Computed properties of CeCu2BiO2Se2 (P4mm)

This crystal was derived from LaCu2BiO2Se2 (P4mm) by replacing La by Ce.

We optimised the atoms and lattice with plane-wave PBEsol in our DFT code, keeping the symmetry. We then ran r2SCAN+SOC (VASP) on the result. For comparison we relaxed it with the machine-learned potential MACE-MPA-0.

Computing times, on virtual CPUs of a shared AMD EPYC server
Method | k-points | One run
PBEsol (our DFT code) | 10×10×4 | 2 min on 4 CPUs
r2SCAN (VASP) | 10×10×4 | not given
MGGAC (VASP) | 10×10×4 | not given
r2SCAN+SOC (VASP) | 10×10×4 | not given
HISS (our DFT code) | 5×5×3 | 6.9 min on 4 CPUs
HSE06 (our DFT code) | 10×10×4 | 20 min on 16 CPUs
MACE-MPA-0 | n/a | under 1 s on 1 CPU
One run is the wall time to compute the 8-atom cell from scratch, at fixed geometry with those k-points, plus any analysis of its bands, orbitals and charges, which differs between methods.

PBEsol: Without U the 4f levels lie too near the Fermi level. r2SCAN+SOC: Without U the 4f levels lie too near the Fermi level; the spins' axis needn't be the easy one; such a functional's orbital moments tend to be too small, by 30 to 50% in metallic Fe and Co and several times over in CoO; the orbital moments and any gap depend on which of an open shell's states the run finds, which needn't be the lowest. Bulk CeCu2BiO2Se2 was computed with parallel spins. At its relaxed geometry under PBEsol, the lower of two antiparallel starts ends within 15 meV per magnetic atom, so the true order is left open.

{"space_group": "P4mm (No. 99)", "abc_angstrom": [3.924, 3.924, 8.705], "angles": [90, 90, 90], "sites": [["O", "2c", 0, 0.5, 0.1409], ["Cu", "2c", 0, 0.5, 0.651], ["Se", "1a", 0, 0, 0.4777], ["Se", "1b", 0.5, 0.5, 0.825], ["Ce", "1a", 0, 0, 0.9956], ["Bi", "1b", 0.5, 0.5, 0.2816]]}

Property | PBEsol | r2SCAN+SOC | MACE-MPA-0
Formation energy (eV/atom) | −1.286 | n/a | −1.366
Spin moment per atom (μB) | 0.11 | 0.11 | n/a
Volume per atom (Å³) | 16.75 | n/a | 17.76
Bulk modulus (GPa) | n/a | n/a | 65

It has no band gap in PBEsol, and the states at the Fermi level are mainly Ce f.

At 0 K, MACE-MPA-0 finds no imaginary vibration in a supercell of 32 atoms.